NaAu3ZrSe2S2 (Cmm2)

This crystal was built from NaAg3ZrSe4 (P-43m) by replacing 50% of the Se by S in an ordered pattern, then replacing Ag by Au.

Method
The geometry is from r2SCAN (VASP, 520 eV cutoff) under symmetry constraints. Single-point runs followed with the hybrid HSE06 (our DFT code). Values from PBEsol (GPAW) follow a separate relaxation.

Computing times, on virtual CPUs of a shared AMD EPYC server
Method | k-points | One run
r2SCAN (VASP) | 4×4×4 | not given
PBEsol (GPAW) | 4×4×4 | not given
TASK (VASP) | 4×4×4 | not given
r2SCAN+SOC (our DFT code) | 4×4×4 | 70 s on 2 CPUs
HSE06 (our DFT code) | 3×3×3 | 77 s on 1 CPU
r2SCAN0+SOC (our DFT code) | 3×3×3 | 4.3 min on 6 CPUs
HSE06+BSE (VASP) | 5×5×5 | not given
One run is the wall time to compute the 9-atom cell from scratch, at fixed geometry with those k-points, plus any analysis of its bands, orbitals and charges, which differs between methods. The time of a method with +BSE in its name includes its semilocal bands and screening, but not the run whose gap it borrows.

A machine-learned potential finds that this structure, once disturbed, distorts and gains at least 6 meV per atom. The formation energy's elemental references include the S8 molecule. Optical values are for the mean permittivity over polarisations, from direct transitions, broadened by 0.1 eV or more, and lack excitons, local fields and phonons. They have a k-mesh of their own (6×6×6), which can leave them a few per cent off. The onset of absorption is not the band gap. In tests on known crystals, it was typically 23% too low in PBEsol and 8% too low in r2SCAN.

Structure
The crystal is orthorhombic (Cmm2). Its primitive cell in POSCAR format:
NaAu3ZrSe2S2
1.0
6.1088 0 0
0 6.1182 0.1212
0 0.1212 6.1182
Na S Se Zr Au
1 2 2 1 3
Direct
0.0611 0 0
0.261 0.277 0.277
0.261 0.723 0.723
0.7339 0.7512 0.2488
0.7339 0.2488 0.7512
0.4975 0.5 0.5
0.9906 0.5 0.5
0.4804 0 0.5
0.4804 0.5 0

Properties
Property | Method and value
Band gap (eV) | r2SCAN gives 0.37, HSE06 gives 1.00, PBEsol gives 0.13
Formation energy (eV/atom) | r2SCAN gives −0.723, PBEsol gives −0.633
Volume per atom (Å³) | r2SCAN gives 25.40, PBEsol gives 24.81
Onset of strong absorption (10 per μm), in eV | r2SCAN gives 2.11, PBEsol gives 1.83

In r2SCAN the gap is indirect; the valence edge is mainly Au d and S p. r2SCAN0 typically makes a semiconductor's gap 0.7 eV too wide. The hybrid r2SCAN0+SOC in our DFT code disagrees on the band gap, giving 1.68 eV.

Stability
At 0 K, PBEsol finds no imaginary vibration at the zone centre, though the machine-learned potential PET-MAD-S 1.6+D3(BJ) finds a vibration that is very soft or unstable.